Crystal record: BaGdMn4O7 (Cmc21)

The starting structure is that of BaLuCo4O7 (P63mc), with Lu replaced by Gd, and Co replaced by Mn.

Method
VASP relaxed the atoms and the lattice in PBE+U, with PBE PAW potentials (O, Mn_pv, Ba_sv_GW, Gd), a 520 eV cutoff, Gaussian smearing of 0.05 eV, U = 3.9 eV on Mn d, U = 6 eV on Gd f and 4×4×2 k-points along the computed cell's own vectors. The spins are collinear and spin–orbit coupling is left out, so no moment has an orbital part. An atom's moment is the part within a sphere round it, so the atoms' moments needn't add up to the cell's. In a test, such moments on V to Ni lay typically 0.2 to 0.4 μB from measured ordered moments. In a test, a search of spin orders like the one below ended with antiparallel spins for three in four known antiferromagnets, and with parallel ones for seven in eight ferromagnets.

Computing times, on virtual CPUs of a shared Intel Xeon server
Method | k-points | Work | Runs | Total CPU time
PBE+U (VASP) | 4×4×2 | 1 cell of 26 atoms, relaxed | 17 | 32 h
A total includes any relaxation, mostly from another method's geometry, and further runs for band edges, spin states, other properties or references, whose cells and meshes can differ.

A machine-learned potential finds that the relaxed structure, once disturbed, distorts and gains about 15 meV per atom or more. The PBE+U formation energy is against the pure elements, each relaxed by the same method but with no U on Mn. It includes the fitted corrections of Wang et al. (2021) that the Materials Project uses: −0.687 eV for each O and −1.668 eV for each Mn. In a test on known compounds, such values lay typically 0.05 eV per atom from measured enthalpies, and over 0.18 in one case of ten. It doesn't show whether the crystal is stable against other compounds.

Structure
The crystal is orthorhombic, Cmc21 (No. 36), with a = 6.459 Å, b = 11.594 Å, c = 10.732 Å. These and the sites are of the conventional cell, and the computed one has 26 atoms.

Element | Site | Position | Spin moment in PBE+U (μB)
O | 8b | 0.2669, 0.3953, 0.4945 | −0.02
O | 4a | 0, 0.1652, 0.5129 | −0.02
O | 4a | 0, 0.0001, 0.7608 | −0.05
O | 8b | 0.2459, 0.2470, 0.2454 | −0.01
O | 4a | 0, 0.4734, 0.2167 | −0.05
Mn | 8b | 0.2429, 0.4106, 0.3105 | 4.27
Mn | 4a | 0, 0.1694, 0.3267 | −4.43
Mn | 4a | 0, 0.0023, 0.0647 | −4.49
Ba | 4a | 0, 0.3008, 0.0292 | 0.00
Gd | 4a | 0, 0.6630, 0.1254 | 6.83

Results
Net spin moment of the 26-atom cell: PBE+U gives 12.79 μB
Formation energy: PBE+U gives −2.461 eV/atom
Volume: PBE+U gives 15.45 Å³ per atom

In PBE+U the state given has antiparallel spins that don't cancel, and no gap or one of under 0.1 eV. Its spins started with sizes of 5 μB on Mn and 7 μB on Gd. The crystal was first relaxed from a start with parallel spins, and two other patterns of signs were then tried at that geometry. The lower lay 8 meV per atom of Gd or Mn below the first state, so it was relaxed in its turn and is the one given. The first had parallel spins, with a net moment of 52.00 μB for this cell. So small a difference leaves the true order open. The relaxation kept the symmetry of the atoms and their starting spins. Any distortions of under 0.02 Å were then averaged out. The crystal started in the space group P63mc and ended in Cmc21. That change may belong to this one state at 0 K, and need not be seen in a sample.